Relaxed structures: MoRuP

One point defect at a time was put into MoRuP: P vacancy (9-fold site); Ru-on-Mo antisite; H interstitial. The perfect cell has 27 atoms. Its lattice was held, and the atoms relaxed.

MoRuP (P31m), relaxed in PBE (VASP):
{"group": "P31m", "cell": {"a": 6.063, "c": 3.879}, "sites": [["Mo", "3c", 0, 0.4067, 0.5], ["P", "1a", 0, 0, 0.5002], ["P", "2b", "1/3", "2/3", 0.9997], ["Ru", "3c", 0, 0.7388, 0.0002]]}

A neutral P vacancy (9-fold site) in MoRuP (P31m), 27-atom cell, relaxed in PBE (VASP):
{"group": "R3m", "cell": {"a": 10.501, "c": 11.637}, "sites": [["Mo", "9b", 0.1917, 0.3834, 0.4994], ["Mo", "9b", 0.1971, 0.3941, 0.168], ["Mo", "9b", 0.2187, 0.4373, 0.8312], ["P", "3a", 0, 0, 0.5061], ["P", "3a", 0, 0, 0.8342], ["P", "18c", 0.0004, 0.3324, 0.334], ["Ru", "9b", 0.0841, 0.1682, 0.331], ["Ru", "9b", 0.0873, 0.1746, 0.993], ["Ru", "9b", 0.0885, 0.177, 0.6737]]}

A neutral Ru-on-Mo antisite in MoRuP (P31m), 27-atom cell, relaxed in PBE (VASP):
27
Lattice="6.0629 0 3.8789 -3.0314 5.2506 3.8789 -3.0314 -5.2506 3.8789" pbc="T T T"
Mo -1.219 -2.118 1.935
P 0.003 -0.006 1.933
Mo 2.444 -0.004 1.935
Ru -1.183 2.049 1.94
Ru -2.234 3.869 3.844
Ru -2.238 -3.873 3.874
P -0.003 -3.496 3.875
P 3.03 -1.746 3.875
Ru 0.791 -1.37 3.893
Ru -1.596 0.002 3.887
Ru 4.474 0.002 3.874
Ru 0.796 1.383 3.887
P -3.035 1.755 3.891
P -0.002 3.506 3.891
Mo 1.795 -3.11 5.821
Mo -1.244 -2.141 5.816
Mo -3.61 0.03 5.825
P 0.008 -0.014 5.838
Mo 2.476 0.007 5.816
Mo -1.231 2.133 5.81
Mo 1.779 3.141 5.825
P 0.005 -3.505 7.743
P 3.032 -1.757 7.743
Ru 0.8 -1.386 7.781
Ru -1.588 0.01 7.76
Ru 0.785 1.38 7.76
P -0.003 0.006 9.689

A neutral H interstitial in MoRuP (P31m), 27-atom cell, relaxed in PBE (VASP):
28
Lattice="6.0629 0 3.8789 -3.0314 5.2506 3.8789 -3.0314 -5.2506 3.8789" pbc="T T T"
Mo -1.216 -2.022 2.009
P -0.008 0.1 2.006
Mo 2.432 0.082 2.002
Mo -1.25 2.199 2.007
Ru -2.253 -3.788 3.946
P 3.009 -1.668 3.903
Ru 4.462 0.065 3.942
Ru 0.766 1.432 3.949
P -3.051 1.82 3.939
P 3.01 1.807 3.943
P -0.027 3.565 3.947
Ru -2.261 3.945 3.95
P -0.011 -3.43 3.958
P -3.059 -1.656 3.995
Ru 0.778 -1.299 3.953
Ru -1.602 0.078 3.954
Mo 1.759 -3.087 5.884
Mo -1.256 -2.066 5.888
Mo -3.644 0.037 5.89
P -0.019 0.063 5.89
Mo 2.442 0.058 5.89
Mo -1.261 2.189 5.888
Mo 1.757 3.132 5.882
Ru 0.764 -1.317 7.816
Ru -1.609 0.056 7.822
Ru 0.773 1.445 7.829
P -0.073 -0.065 9.76
H 0.646 1.826 9.802
